Relaxed structures: Al2Ge2O7

Films of Al2Ge2O7 with (001) faces were cut to different thicknesses. Each has the bulk's composition, and bare surfaces. The in-plane lattice was held at the bulk's, and all atoms relaxed.

Al2Ge2O7 (C2/c), relaxed in PBEsol (GPAW):
{"group": "C2/c", "cell": {"a": 7.213, "b": 7.793, "c": 9.779, "beta": 110.56}, "sites": [["Al", "8f", 0.1709, 0.4235, 0.4787], ["Ge", "8f", 0.2401, 0.248, 0.7941], ["O", "4e", 0, 0.1607, 0.75], ["O", "8f", 0.101, 0.4189, 0.103], ["O", "8f", 0.2094, 0.228, 0.3718], ["O", "8f", 0.2097, 0.0676, 0.1009]]}

Al2Ge2O7 (C2/c), relaxed in LDA (CP2K):
{"group": "C2/c", "cell": {"a": 7.042, "b": 7.684, "c": 9.61, "beta": 110.69}, "sites": [["Al", "8f", 0.1735, 0.4243, 0.4795], ["Ge", "8f", 0.2416, 0.2488, 0.7949], ["O", "4e", 0, 0.1658, 0.75], ["O", "8f", 0.1018, 0.4188, 0.104], ["O", "8f", 0.2078, 0.0698, 0.1004], ["O", "8f", 0.2093, 0.2289, 0.3708]]}

The (001) surface of Al2Ge2O7 (C2/c), 4.6 Å film, relaxed in r2SCAN (VASP):
11
Lattice="5.2729 0.0021 0 -0.411 5.2569 0 0 0 17.1689" pbc="T T F"
O 1.555 2.883 6.834
O 4.27 3.623 6.989
Al 2.682 4.121 7.021
O 2.704 0.326 7.768
Ge 0.22 2.887 7.953
O 5.127 1.3 8.584
Ge 3.572 0.81 9.216
O 0.635 3.79 9.401
Al 2.123 3.517 10.148
O 2.744 1.973 10.179
O 3.269 4.737 10.335

The (001) surface of Al2Ge2O7 (C2/c), 4.6 Å film, relaxed in PBEsol (GPAW):
11
Lattice="5.3091 0.0023 0 -0.4136 5.293 0 0 0 17.1689" pbc="T T F"
O 1.652 2.857 6.95
O 4.384 3.739 6.892
Al 2.75 4.156 7.049
O 2.677 0.352 7.721
Ge 0.215 2.96 7.97
O 5.111 1.357 8.584
Ge 3.542 0.819 9.199
O 0.612 3.86 9.447
Al 2.136 3.491 10.12
O 3.344 4.688 10.219
O 2.679 1.895 10.277

The (001) surface of Al2Ge2O7 (C2/c), 4.6 Å film, relaxed in LDA (CP2K):
11
Lattice="5.2108 -0.0233 0 -0.4314 5.1929 0 0 0 17.1689" pbc="T T F"
O 1.603 2.793 7.001
O 4.29 3.646 6.958
Al 2.685 4.066 7.071
O 2.632 0.332 7.735
Ge 0.2 2.904 7.989
O 4.996 1.319 8.584
Ge 3.472 0.783 9.18
O 0.584 3.776 9.434
Al 2.076 3.407 10.098
O 2.62 1.84 10.211
O 3.26 4.585 10.168

The (001) surface of Al2Ge2O7 (C2/c), 9.1 Å film, relaxed in r2SCAN (VASP):
22
Lattice="5.2729 0.0021 0 -0.411 5.2569 0 0 0 21.7268" pbc="T T F"
O 4.803 3.921 7.091
O 2.605 0.19 7.567
O 2.208 2.749 7.671
Al 3.289 4.185 7.867
Ge 0.5 3.029 8.19
O 4.846 1.558 8.506
Ge 3.075 1.412 8.674
O 0.83 3.834 9.717
O 3.512 4.198 9.658
O 2.435 1.673 10.236
Al 2.318 3.355 10.81
Al 4.863 4.412 10.917
O 5.157 0.837 11.491
O 1.078 3.931 12.01
O 3.669 3.569 12.069
Ge 4.517 1.099 13.053
O 2.745 0.953 13.22
Ge 1.408 4.737 13.537
Al 3.892 3.583 13.859
O -0.3 5.016 14.056
O 4.987 2.321 14.16
O 2.378 3.846 14.636

The (001) surface of Al2Ge2O7 (C2/c), 9.1 Å film, relaxed in PBEsol (GPAW):
22
Lattice="5.3091 0.0023 0 -0.4136 5.293 0 0 0 21.7268" pbc="T T F"
O 4.835 3.968 7.048
O 2.612 0.21 7.534
O 2.218 2.786 7.629
Al 3.313 4.239 7.851
Ge 0.496 3.066 8.174
O 4.889 1.564 8.485
Ge 3.095 1.455 8.647
O 0.847 3.887 9.71
O 3.544 4.223 9.651
O 2.438 1.675 10.233
Al 2.335 3.373 10.804
Al 4.896 4.448 10.923
O 5.206 0.853 11.494
O 1.075 3.932 12.017
O 3.687 3.598 12.076
Ge 4.549 1.073 13.08
O 2.755 0.964 13.242
Ge 1.425 4.752 13.553
Al 3.917 3.582 13.876
O -0.297 5.032 14.098
O 5.032 2.318 14.193
O 2.396 3.853 14.678

The (001) surface of Al2Ge2O7 (C2/c), 9.1 Å film, relaxed in LDA (CP2K):
22
Lattice="5.2108 -0.0233 0 -0.4314 5.1929 0 0 0 21.7268" pbc="T T F"
O 4.731 3.838 7.135
O 2.543 0.153 7.616
O 2.149 2.68 7.71
Al 3.226 4.114 7.894
Ge 0.461 2.974 8.221
O 4.764 1.49 8.525
Ge 3.011 1.356 8.705
O 0.797 3.76 9.729
O 3.445 4.139 9.672
O 2.391 1.607 10.249
Al 2.27 3.283 10.813
Al 4.789 4.353 10.914
O 5.1 0.836 11.478
O 1.052 3.899 11.998
O 3.614 3.497 12.054
Ge 4.48 1.086 13.022
O 2.727 0.953 13.202
Ge 1.387 4.685 13.506
Al 3.833 3.521 13.833
O -0.301 4.979 14.017
O 4.948 2.29 14.111
O 2.328 3.798 14.591

The (001) surface of Al2Ge2O7 (C2/c), 13.7 Å film, relaxed in r2SCAN (VASP):
33
Lattice="5.2729 0.0021 0 -0.411 5.2569 0 0 0 26.2847" pbc="T T F"
O 4.792 3.967 7.103
O 2.611 0.241 7.504
O 2.188 2.807 7.683
Al 3.277 4.237 7.875
Ge 0.481 3.083 8.21
O 4.822 1.623 8.547
Ge 3.051 1.437 8.645
O 0.807 3.9 9.736
O 3.484 4.321 9.666
O 2.345 1.7 10.179
Al 2.308 3.389 10.749
Al 4.889 4.453 10.99
O 5.085 0.777 11.674
O 3.792 3.283 11.867
O 1.185 3.961 12.053
Ge 4.148 1.761 12.708
O 2.587 1.097 13.142
Ge 1.637 4.746 13.577
O 4.896 2.273 14.232
O 0.092 4.982 14.418
O 2.692 3.889 14.61
Al 4.284 3.799 15.295
Al 0.28 1.196 15.536
O 1.968 1.291 16.106
O 4.927 2.655 16.549
O 4.306 5.21 16.619
Ge 2.285 0.609 17.639
O 1.827 4.085 17.737
Ge 0.443 3.042 18.075
Al 4.785 0.165 18.41
O 0.852 1.362 18.602
O 3.443 1.14 18.781
O 4.761 3.934 19.182

The (001) surface of Al2Ge2O7 (C2/c), 13.7 Å film, relaxed in PBEsol (GPAW):
33
Lattice="5.3091 0.0023 0 -0.4136 5.293 0 0 0 26.2847" pbc="T T F"
O 4.824 3.987 7.051
O 2.618 0.239 7.463
O 2.201 2.821 7.637
Al 3.304 4.269 7.85
Ge 0.48 3.096 8.188
O 4.87 1.604 8.526
Ge 3.074 1.453 8.617
O 0.82 3.94 9.718
O 3.516 4.351 9.655
O 2.352 1.701 10.171
Al 2.323 3.407 10.734
Al 4.922 4.487 10.986
O 5.143 0.805 11.651
O 3.805 3.321 11.879
O 1.181 3.98 12.046
Ge 4.174 1.77 12.707
O 2.583 1.125 13.142
Ge 1.651 4.781 13.578
O 4.936 2.302 14.239
O 0.076 5.028 14.406
O 2.69 3.891 14.633
Al 4.311 3.825 15.299
Al 0.288 1.205 15.551
O 1.991 1.311 16.113
O 4.948 2.665 16.566
O 4.336 5.238 16.63
Ge 2.294 0.61 17.667
O 1.871 4.101 17.759
Ge 0.453 3.067 18.097
Al 4.815 0.162 18.435
O 0.862 1.373 18.648
O 3.47 1.159 18.822
O 4.802 3.962 19.234

The (001) surface of Al2Ge2O7 (C2/c), 13.7 Å film, relaxed in LDA (CP2K):
33
Lattice="5.2108 -0.0233 0 -0.4314 5.1929 0 0 0 26.2847" pbc="T T F"
O 4.711 3.884 7.177
O 2.534 0.189 7.592
O 2.12 2.728 7.748
Al 3.206 4.155 7.935
Ge 0.434 3.023 8.268
O 4.728 1.552 8.592
Ge 2.976 1.375 8.708
O 3.413 4.245 9.715
O 0.769 3.816 9.778
O 2.299 1.623 10.226
Al 2.25 3.304 10.787
Al 4.808 4.381 11.02
O 5.038 0.772 11.685
O 3.712 3.226 11.905
O 1.136 3.896 12.075
Ge 4.096 1.716 12.71
O 2.555 1.067 13.142
Ge 1.599 4.674 13.575
O 4.835 2.238 14.209
O 0.063 4.938 14.379
O 2.613 3.808 14.599
Al 4.208 3.732 15.264
Al 0.301 1.197 15.498
O 1.982 1.28 16.058
O 4.886 2.61 16.507
O 4.235 5.133 16.57
Ge 2.282 0.624 17.577
O 1.812 4.057 17.693
Ge 0.439 3.03 18.017
Al 4.739 0.154 18.349
O 0.866 1.372 18.536
O 3.43 1.158 18.693
O 4.695 3.867 19.107
